Relaxed structures: CdMnTe2

Films of CdMnTe2 with (11-20) faces were cut to different thicknesses. Each has the bulk's composition, and bare surfaces. The in-plane lattice was held at the bulk's, and all atoms relaxed.

CdMnTe2 (P-3m1), spin-polarized, relaxed in PBEsol (GPAW):
{"group": "P-3m1", "cell": {"a": 4.124, "c": 6.784}, "sites": [["Cd", "1b", 0, 0, 0.5], ["Mn", "1a", 0, 0, 0], ["Te", "2d", "1/3", "2/3", 0.2291]]}

The (11-20) surface of CdMnTe2 (P-3m1), 4.1 Å film, spin-polarized, relaxed in PBEsol (GPAW):
8
Lattice="6.7847 0 0 0 7.1422 0 0 0 15.0685" pbc="T T F"
Te 1.602 0 6.096
Te 5.183 3.571 6.096
Mn 0 1.786 7.534
Cd 3.392 1.786 7.534
Mn 0 5.357 7.534
Cd 3.392 5.357 7.534
Te 5.183 0 8.973
Te 1.602 3.571 8.973

The (11-20) surface of CdMnTe2 (P-3m1), 6.2 Å film, spin-polarized, relaxed in PBEsol (GPAW):
12
Lattice="6.7847 0 0 0 7.1422 0 0 0 17.137" pbc="T T F"
Te 1.58 0.298 6.27
Te 5.204 3.273 6.27
Cd 3.392 5.357 6.606
Mn 0 5.357 6.842
Mn 0 1.786 8.569
Cd 3.392 1.786 8.569
Te 1.582 3.981 8.569
Te 5.203 6.733 8.569
Mn 0 5.357 10.295
Cd 3.392 5.357 10.531
Te 1.58 0.298 10.867
Te 5.204 3.273 10.867

The (11-20) surface of CdMnTe2 (P-3m1), 8.3 Å film, spin-polarized, relaxed in PBEsol (GPAW):
16
Lattice="6.7847 0 0 0 7.1422 0 0 0 19.2055" pbc="T T F"
Te 1.561 0 5.803
Te 5.223 3.571 5.803
Cd 3.392 1.786 7.194
Cd 3.392 5.357 7.194
Mn 0 1.786 7.287
Mn 0 5.357 7.287
Te 5.144 0 8.671
Te 1.64 3.571 8.671
Te 1.64 0 10.534
Te 5.144 3.571 10.534
Mn 0 1.786 11.918
Mn 0 5.357 11.918
Cd 3.392 1.786 12.012
Cd 3.392 5.357 12.012
Te 5.223 0 13.403
Te 1.561 3.571 13.403
